Relaxed structures: TiB2

In TiB2, a fraction x of the Ti atoms was replaced by Hf. Every composition used one cell of 12 atoms with 4 of these sites, and the atoms and the lattice relaxed.

HfTi3B8 (P6/mmm), relaxed in PBEsol (VASP):
{"group": "P6/mmm", "cell": {"a": 6.096, "c": 3.267}, "sites": [["B", "2d", "1/3", "2/3", 0.5], ["B", "6m", 0.1692, 0.3384, 0.5], ["Hf", "1a", 0, 0, 0], ["Ti", "3f", 0, 0.5, 0]]}

HfTi3B8 (P6/mmm), relaxed in LDA (Quantum ESPRESSO):
{"group": "P6/mmm", "cell": {"a": 6.053, "c": 3.243}, "sites": [["B", "2d", "1/3", "2/3", 0.5], ["B", "6m", 0.1693, 0.3387, 0.5], ["Hf", "1a", 0, 0, 0], ["Ti", "3f", 0, 0.5, 0]]}

HfTiB4 (Pmmm), relaxed in PBEsol (VASP):
{"group": "Pmmm", "cell": {"a": 3.077, "b": 3.337, "c": 5.322}, "sites": [["B", "2r", 0, 0.5, 0.3377], ["B", "2t", 0.5, 0.5, 0.1721], ["Hf", "1a", 0, 0, 0], ["Ti", "1d", 0.5, 0, 0.5]]}

HfTiB4 (Pmmm), relaxed in LDA (Quantum ESPRESSO):
{"group": "Pmmm", "cell": {"a": 3.055, "b": 3.315, "c": 5.286}, "sites": [["B", "2r", 0, 0.5, 0.3379], ["B", "2t", 0.5, 0.5, 0.1724], ["Hf", "1a", 0, 0, 0], ["Ti", "1d", 0.5, 0, 0.5]]}

Hf3TiB8 (P6/mmm), relaxed in LDA (Quantum ESPRESSO):
{"group": "P6/mmm", "cell": {"a": 6.159, "c": 3.379}, "sites": [["B", "2d", "1/3", "2/3", 0.5], ["B", "6m", 0.1643, 0.3286, 0.5], ["Hf", "3f", 0, 0.5, 0], ["Ti", "1a", 0, 0, 0]]}
